Magnetic moments of Tm3Ni8Si4 (P63mc)

The starting structure is that of Y3Co8Sn4 (P63mc), with Y replaced by Tm, Co replaced by Ni, and Sn replaced by Si.

VASP relaxed the atoms and the lattice in PBE, with PBE PAW potentials (Si, Ni_pv, Tm_3), a 520 eV cutoff, Gaussian smearing of 0.1 eV and 4×4×4 k-points along the computed cell's own vectors. The spins are collinear and spin–orbit coupling is left out, so no moment has an orbital part. An atom's moment is the part within a sphere round it, so the atoms' moments needn't add up to the cell's.

Computing times, on virtual CPUs of a shared server
Method | k-points | Work | Runs | Total CPU time
PBE (VASP) | 4×4×4 | 1 cell of 30 atoms, relaxed | 4 | 5.2 h
A total includes any relaxation, mostly from another method's geometry, and further runs for band edges, spin states, other properties or references, whose cells and meshes can differ.

The 4f electrons of Tm are frozen in the core, as in Tm³⁺, so no computed moment includes theirs. By Hund's rules the free ion has 7 μB, from spin and orbit together, and a crystal's field can lower that. The PBE formation energy is against the pure elements, each relaxed by the same method, and has no fitted corrections. In a test on known compounds, such values lay typically 0.05 eV per atom from measured enthalpies, and over 0.18 in one case of ten. It doesn't show whether the crystal is stable against other compounds.

The crystal is hexagonal, P63mc (No. 186), with a = 8.372 Å, c = 6.924 Å. These and the sites are of the conventional cell, and the computed one has 30 atoms.

Element | Site | Position | Spin moment in PBE, without the 4f electrons of Tm (μB)
Si | 6c | 0.3228, 0.1614, 0.2945 | 0.00
Si | 2b | 1/3, 2/3, 0.1963 | 0.00
Ni | 6c | 0.1135, 0.2270, 0.4734 | 0.00
Ni | 2a | 0, 0, 0.2194 | 0.00
Ni | 2b | 2/3, 1/3, 0.3504 | 0.00
Ni | 6c | 0.1762, 0.3524, 0.1483 | 0.00
Tm | 6c | 0.0576, 0.5288, 0.4983 | 0.00

Net spin moment of the 30-atom cell, without the 4f electrons of Tm: PBE gives 0.00 μB
Formation energy: PBE gives −0.677 eV/atom
Volume: PBE gives 14.01 Å³ per atom

In PBE the state given has no atom with a moment of 0.1 μB or more, and no gap or one of under 0.1 eV. Its spins started with sizes of 1.5 μB on Ni. The crystal was relaxed from a start with parallel spins. No antiparallel start was tried, and one might keep its moments. The relaxation kept the symmetry of the atoms and their starting spins. Any distortions of under 0.02 Å were then averaged out.